Relaxed structures: Hf4TaN4

Films of Hf4TaN4 were cut with (001), (100) or (101) faces. Each has the bulk's composition, and bare surfaces. Indices refer to the conventional cell of the ordered crystal (I4/m). The in-plane lattice was held at the bulk's, and all atoms relaxed.

The (001) surface of Hf4TaN4 (I4/m), 9.1 Å film, relaxed in r2SCAN:
36
Lattice="7.0224 0 0 0 7.0224 0 0 0 19.8096" pbc="T T F"
N 2.811 1.393 6.425
N 5.63 2.811 6.425
N 1.393 4.212 6.425
N 4.212 5.63 6.425
Hf 4.864 0.754 6.573
Hf 0.754 2.158 6.573
Hf 6.268 4.864 6.573
Hf 2.158 6.268 6.573
Ta 3.511 3.511 6.658
N 4.922 0.668 8.728
N 0.668 2.101 8.728
N 6.355 4.922 8.728
N 2.101 6.355 8.728
Ta 0 0 8.781
Hf 2.837 1.448 8.801
Hf 5.574 2.837 8.801
Hf 1.448 4.185 8.801
Hf 4.185 5.574 8.801
Hf 4.959 0.674 11.009
Hf 0.674 2.063 11.009
Ta 3.511 3.511 11.029
Hf 6.348 4.959 11.009
Hf 2.063 6.348 11.009
N 2.843 1.41 11.082
N 5.612 2.843 11.082
N 1.41 4.179 11.082
N 4.179 5.612 11.082
Ta 0 0 13.152
Hf 2.757 1.353 13.236
Hf 5.669 2.757 13.236
Hf 1.353 4.265 13.236
Hf 4.265 5.669 13.236
N 4.904 0.701 13.385
N 0.701 2.118 13.385
N 6.322 4.904 13.385
N 2.118 6.322 13.385

The (001) surface of Hf4TaN4 (I4/m), 9.1 Å film, relaxed in PBEsol:
36
Lattice="6.985 0 0 0 6.985 0 0 0 19.8096" pbc="T T F"
N 2.793 1.4 6.434
N 5.585 2.793 6.434
N 1.4 4.192 6.434
N 4.192 5.585 6.434
Hf 4.831 0.751 6.597
Hf 0.751 2.154 6.597
Ta 3.492 3.492 6.625
Hf 6.234 4.831 6.597
Hf 2.154 6.234 6.597
N 4.897 0.67 8.749
N 0.67 2.088 8.749
N 6.315 4.897 8.749
N 2.088 6.315 8.749
Ta 0 0 8.763
Hf 2.806 1.419 8.802
Hf 5.566 2.806 8.802
Hf 1.419 4.179 8.802
Hf 4.179 5.566 8.802
Hf 4.912 0.686 11.007
Hf 0.686 2.073 11.007
Ta 3.492 3.492 11.047
Hf 6.299 4.912 11.007
Hf 2.073 6.299 11.007
N 2.823 1.404 11.06
N 5.581 2.823 11.06
N 1.404 4.162 11.06
N 4.162 5.581 11.06
Ta 0 0 13.184
Hf 2.741 1.338 13.213
Hf 5.647 2.741 13.213
Hf 1.338 4.243 13.213
Hf 4.243 5.647 13.213
N 4.892 0.699 13.375
N 0.699 2.093 13.375
N 6.286 4.892 13.375
N 2.093 6.286 13.375

The (100) surface of Hf4TaN4 (I4/m), 14.0 Å film, relaxed in r2SCAN:
36
Lattice="4.5614 0 0 0 7.0224 0 0 0 26.2791" pbc="T T F"
N 0 0.466 6.467
Hf 2.281 0.515 6.545
N 2.281 5.566 7.166
Hf 0 5.524 7.301
Ta 2.281 3.592 8.046
Hf 0 1.502 8.423
N 2.281 1.413 8.458
N 0 6.361 9.258
Hf 2.281 6.357 9.314
Hf 0 4.176 9.997
N 2.281 4.216 10.024
N 0 2.099 10.693
Hf 2.281 2.079 10.658
Ta 0 0.014 11.358
N 0 4.923 12.082
Hf 2.281 4.917 12.078
Hf 0 2.815 12.832
N 2.281 2.821 12.789
Hf 2.281 0.696 13.447
N 0 0.691 13.49
Hf 0 5.617 14.201
N 2.281 5.61 14.197
Ta 2.281 3.497 14.921
Hf 0 1.433 15.621
N 2.281 1.412 15.587
N 0 6.318 16.255
Hf 2.281 6.358 16.282
Hf 0 4.176 16.965
N 2.281 4.172 17.021
N 0 2.098 17.821
Hf 2.281 2.009 17.856
Ta 0 6.942 18.233
Hf 2.281 5.01 18.978
N 0 4.967 19.113
Hf 0 2.996 19.734
N 2.281 3.046 19.813

The (100) surface of Hf4TaN4 (I4/m), 14.0 Å film, relaxed in PBEsol:
36
Lattice="4.5394 0 0 0 6.985 0 0 0 26.2791" pbc="T T F"
N 0 0.478 6.491
Hf 2.27 0.517 6.587
N 2.27 5.518 7.186
Hf 0 5.51 7.326
Ta 2.27 3.572 8.068
N 2.27 1.423 8.496
Hf 0 1.46 8.478
N 0 6.325 9.287
Hf 2.27 6.32 9.319
Hf 0 4.17 10.032
N 2.27 4.191 10.028
N 0 2.081 10.701
Hf 2.27 2.079 10.673
Ta 0 0.014 11.374
N 0 4.91 12.088
Hf 2.27 4.881 12.092
Hf 0 2.79 12.808
N 2.27 2.807 12.799
N 0 0.686 13.48
Hf 2.27 0.702 13.471
Hf 0 5.597 14.187
N 2.27 5.568 14.191
Ta 2.27 3.479 14.905
Hf 0 1.414 15.607
N 2.27 1.411 15.578
Hf 2.27 6.307 16.248
N 0 6.287 16.251
Hf 0 4.158 16.96
N 2.27 4.153 16.992
Hf 2.27 2.033 17.801
N 0 2.069 17.783
Ta 0 6.906 18.211
Hf 2.27 4.967 18.953
N 0 4.959 19.093
Hf 0 2.975 19.692
N 2.27 3.014 19.788

The (101) surface of Hf4TaN4 (I4/m), 11.4 Å film, relaxed in r2SCAN:
27
Lattice="5.4643 0.0005 0 -0.9525 5.3807 0 0 0 23.6541" pbc="T T F"
Hf 0.964 2.063 6.62
N 2.625 3.221 6.957
Hf 4.33 4.479 7.252
N 1.735 0.438 7.607
Ta 3.603 1.615 7.989
N -0.082 2.881 8.344
Hf 1.658 4.191 8.701
N 3.541 5.293 9.128
Hf 0.754 1.186 9.554
Hf 4.404 3.62 10.279
N 0.726 4.861 10.685
Hf 3.496 0.728 11.053
N -0.151 1.96 11.484
Ta 1.653 3.196 11.827
N 3.456 4.432 12.17
Hf 0.762 0.284 12.601
N 2.58 1.532 12.969
Hf 4.366 2.773 13.375
Hf 2.552 5.207 14.1
N 5.229 1.101 14.526
Hf 1.648 2.201 14.953
N 3.387 3.512 15.31
Ta -0.298 4.777 15.665
N 2.523 0.574 16.047
Hf 4.44 1.914 16.402
N 0.68 3.171 16.697
Hf 2.342 4.33 17.034

The (101) surface of Hf4TaN4 (I4/m), 11.4 Å film, relaxed in PBEsol:
27
Lattice="5.4356 0.0001 0 -0.9478 5.3524 0 0 0 23.6541" pbc="T T F"
Hf 0.947 2.055 6.659
N 2.614 3.207 6.959
Hf 4.305 4.465 7.303
N 1.727 0.429 7.611
Ta 3.562 1.61 8.008
N -0.106 2.861 8.367
Hf 1.643 4.168 8.717
N 3.508 5.281 9.148
Hf 0.747 1.181 9.562
Hf 4.396 3.609 10.293
N 0.727 4.832 10.696
Hf 3.482 0.704 11.065
N -0.147 1.958 11.481
Ta 1.644 3.179 11.827
N 3.435 4.401 12.174
Hf 0.753 0.303 12.589
N 2.561 1.526 12.958
Hf 4.328 2.749 13.361
Hf 2.541 5.177 14.092
N 5.215 1.078 14.506
Hf 1.645 2.191 14.937
N 3.394 3.497 15.287
Ta -0.274 4.749 15.646
N 2.508 0.577 16.043
Hf 4.418 1.894 16.351
N 0.674 3.152 16.695
Hf 2.341 4.304 16.995
